Orthorhombic V2Cu2Al3Ge5 from first principles

The starting structure is that of V2Al5Ge5 (Cmcm), with the Al on one of its sites replaced by Cu.

VASP relaxed the atoms and the lattice in PBE, with PBE PAW potentials (Al, V_pv, Cu, Ge_d), a 520 eV cutoff, Gaussian smearing of 0.1 eV and 5×5×3 k-points along the computed cell's own vectors. The spins are collinear and spin–orbit coupling is left out, so no moment has an orbital part. An atom's moment is the part within a sphere round it, so the atoms' moments needn't add up to the cell's.

Computing times, on virtual CPUs of a shared Intel Xeon server
Method | k-points | Work | Runs | Total CPU time
PBE (VASP) | 5×5×3 | 1 cell of 24 atoms, relaxed | 4 | 6.7 h
A total includes any relaxation, mostly from another method's geometry, and further runs for band edges, spin states, other properties or references, whose cells and meshes can differ.

The PBE formation energy is against the pure elements, each relaxed by the same method, and has no fitted corrections. In a test on known compounds, such values lay typically 0.05 eV per atom from measured enthalpies, and over 0.18 in one case of ten. It doesn't show whether the crystal is stable against other compounds.

The crystal is orthorhombic, Cmcm (No. 63), with a = 5.374 Å, b = 12.948 Å, c = 11.122 Å. These and the sites are of the conventional cell, and the computed one has 24 atoms.

Element | Site | Position | Spin moment in PBE (μB)
Al | 4c | 0, 0.7057, 1/4 | 0.00
Al | 8f | 0, 0.0402, 0.1285 | 0.00
V | 8g | 0.2626, 0.3911, 1/4 | 0.00
Cu | 8f | 0, 0.3377, 0.0439 | 0.00
Ge | 4c | 0, 0.2287, 1/4 | 0.00
Ge | 8f | 0, 0.1632, 0.5526 | 0.00
Ge | 8f | 0, 0.5239, 0.1254 | 0.00

Property | Method and value
Net spin moment of the 24-atom cell | PBE gives 0.00 μB
Formation energy | PBE gives −0.061 eV/atom
Volume | PBE gives 16.12 Å³ per atom

In PBE the state given has no atom with a moment of 0.1 μB or more, and no gap or one of under 0.1 eV. Its spins started with sizes of 2.5 μB on V. The crystal was first relaxed from a start with parallel spins, and two other patterns of signs were then tried at that geometry. Both ended with much the same moments as the first. An order that wasn't tried may lie lower. The relaxation kept the symmetry of the atoms and their starting spins. Any distortions of under 0.02 Å were then averaged out.